Relaxed structures: MgNi3B

One point defect at a time was put into MgNi3B: B vacancy; Ni-on-Mg antisite. The perfect cell has 35 atoms. Its lattice was held, and the atoms relaxed.

MgNi3B (Pm-3m), relaxed in r2SCAN:
{"group": "Pm-3m", "cell": {"a": 3.826}, "sites": [["B", "1b", 0.5, 0.5, 0.5], ["Mg", "1a", 0, 0, 0], ["Ni", "3c", 0, 0.5, 0.5]]}

MgNi3B (Pm-3m), relaxed in r2SCAN+rVV10:
{"group": "Pm-3m", "cell": {"a": 3.816}, "sites": [["B", "1b", 0.5, 0.5, 0.5], ["Mg", "1a", 0, 0, 0], ["Ni", "3c", 0, 0.5, 0.5]]}

A neutral B vacancy in MgNi3B (Pm-3m), 35-atom cell, relaxed in r2SCAN:
{"group": "R-3", "cell": {"a": 14.315, "c": 6.627}, "sites": [["B", "18f", 0.0414, 0.2283, 0.184], ["Mg", "3a", 0, 0, 0], ["Mg", "18f", 0.0481, 0.2374, 0.6667], ["Ni", "9e", 0, 0.5, 0], ["Ni", "18f", 0.0185, 0.6164, 0.3257], ["Ni", "18f", 0.0217, 0.1102, 0.3459], ["Ni", "18f", 0.0736, 0.8583, 0.0028]]}

A neutral B vacancy in MgNi3B (Pm-3m), 35-atom cell, relaxed in PBEsol:
{"group": "R-3", "cell": {"a": 14.291, "c": 6.615}, "sites": [["B", "18f", 0.0415, 0.2285, 0.1837], ["Mg", "3a", 0, 0, 0], ["Mg", "18f", 0.0481, 0.2375, 0.6667], ["Ni", "9e", 0, 0.5, 0], ["Ni", "18f", 0.0185, 0.6164, 0.3253], ["Ni", "18f", 0.0217, 0.1101, 0.3461], ["Ni", "18f", 0.0735, 0.8585, 0.0029]]}

A neutral B vacancy in MgNi3B (Pm-3m), 35-atom cell, relaxed in r2SCAN+rVV10:
{"group": "R-3", "cell": {"a": 14.278, "c": 6.609}, "sites": [["B", "18f", 0.0413, 0.2282, 0.1842], ["Mg", "3a", 0, 0, 0], ["Mg", "18f", 0.0481, 0.2374, 0.6667], ["Ni", "9e", 0, 0.5, 0], ["Ni", "18f", 0.0184, 0.6164, 0.3255], ["Ni", "18f", 0.0217, 0.11, 0.3461], ["Ni", "18f", 0.0737, 0.8583, 0.0028]]}

A neutral Ni-on-Mg antisite in MgNi3B (Pm-3m), 35-atom cell, relaxed in r2SCAN:
{"group": "R-3", "cell": {"a": 14.315, "c": 6.627}, "sites": [["B", "3b", 0, 0, 0.5], ["B", "18f", 0.0476, 0.2389, 0.1682], ["Mg", "18f", 0.0477, 0.2381, 0.6594], ["Ni", "3a", 0, 0, 0], ["Ni", "9e", 0, 0.5, 0], ["Ni", "18f", 0.0217, 0.6167, 0.3392], ["Ni", "18f", 0.0222, 0.1128, 0.3158], ["Ni", "18f", 0.0685, 0.8628, 0.0006]]}

A neutral Ni-on-Mg antisite in MgNi3B (Pm-3m), 35-atom cell, relaxed in PBEsol:
{"group": "R-3", "cell": {"a": 14.291, "c": 6.615}, "sites": [["B", "3b", 0, 0, 0.5], ["B", "18f", 0.0477, 0.2389, 0.1679], ["Mg", "18f", 0.0478, 0.2382, 0.6596], ["Ni", "3a", 0, 0, 0], ["Ni", "9e", 0, 0.5, 0], ["Ni", "18f", 0.0218, 0.617, 0.3391], ["Ni", "18f", 0.0223, 0.1129, 0.3161], ["Ni", "18f", 0.0683, 0.8631, 0.0006]]}

A neutral Ni-on-Mg antisite in MgNi3B (Pm-3m), 35-atom cell, relaxed in r2SCAN+rVV10:
{"group": "R-3", "cell": {"a": 14.278, "c": 6.609}, "sites": [["B", "3b", 0, 0, 0.5], ["B", "18f", 0.0476, 0.2389, 0.1682], ["Mg", "18f", 0.0476, 0.2381, 0.6594], ["Ni", "3a", 0, 0, 0], ["Ni", "9e", 0, 0.5, 0], ["Ni", "18f", 0.0216, 0.6166, 0.3395], ["Ni", "18f", 0.0222, 0.113, 0.3162], ["Ni", "18f", 0.0685, 0.8628, 0.0007]]}
